Computed properties of HfTiFe3P2 (R3m)

HfTiFe3P2 was modelled from Ti2Fe3As2 (R3m) by making a 1 + 1 superlattice of Ti and Hf (0001) planes (on the ordered crystal's own axes), then replacing As by P.

How was it computed?
The geometry is from HSE06 (VASP, 450 eV cutoff) under symmetry constraints. Values from r2SCAN (VASP) follow a separate relaxation.

Computing times, on virtual CPUs of a shared Intel Xeon server
Method | k-points | One run
HSE06 (VASP) | 3×3×3 | 6.4 min on 2 CPUs
r2SCAN (VASP) | 7×7×7 | 2.6 min on 1 CPU
RPA@r2SCAN (VASP) | n/a | 59 min on 16 CPUs
One run is the wall time to compute the 7-atom cell from scratch, at fixed geometry with those k-points, plus any analysis of its bands, orbitals and charges, which differs between methods. Semilocal runs correct the energies, forces and stresses of HSE06 (VASP) for a coarse k-mesh, and a single run's time leaves them out. The RPA's time for a cell covers about twenty starts of its program, on the primitive cell and several k-meshes, which count as one run.

The properties listed below are for a state with no moment on Fe. The formation energy's elemental references include orthorhombic P. Optical values are for the mean permittivity over polarisations, from direct transitions, broadened by 0.1 eV or more, and lack excitons, local fields and phonons. They have a k-mesh of their own (12×12×12), which can leave them a few per cent off. For HSE06 they come from its own bands, often on a coarser mesh. The onset of absorption is not the band gap. In tests on known crystals, it was typically 23% too low in PBEsol and 8% too low in r2SCAN, but 9% too high with the hybrid HSE06. The HSE06 k-mesh is coarse, which can put its gap about 0.1 eV off.

Where are the atoms?
{"space_group": "R3m (No. 160, hexagonal axes)", "abc_angstrom": [3.915, 3.915, 19.494], "angles": [90, 90, 120], "sites": [["Hf", "3a", 0, 0, 0.9996], ["Ti", "3a", 0, 0, 0.5109], ["Fe", "3a", 0, 0, 0.8739], ["Fe", "3a", 0, 0, 0.388], ["Fe", "3a", 0, 0, 0.13], ["P", "3a", 0, 0, 0.7529], ["P", "3a", 0, 0, 0.2531]]}

What is known of its stability?
At 0 K, PBEsol in the program VASP finds no imaginary vibration at the zone centre. The RPA's numerical error is about 5 meV per atom in a crystal with a clear gap and 15 in one without, or at times three times that, so it doesn't resolve smaller differences. Its formation energies count from magnetic elements whose own energies can be 0.1 to 0.2 eV per atom off. In RPA@r2SCAN (VASP), at the HSE06 geometry, this crystal's formation energy from the elements is −0.566 eV/atom.

What does the calculation predict?
Method | Band gap (eV) | Formation energy (eV/atom) | Volume per atom (Å³) | Onset of strong absorption (10 per μm), in eV
HSE06 | 1.68 | −0.304 | 12.32 | 2.22
r2SCAN | 0.97 | −0.537 | 12.56 | 1.36

In HSE06 the gap is indirect; the valence edge is mainly Fe d and Fe p. PBEsol in the program VASP disagrees on the formation energy, giving −0.796 eV/atom.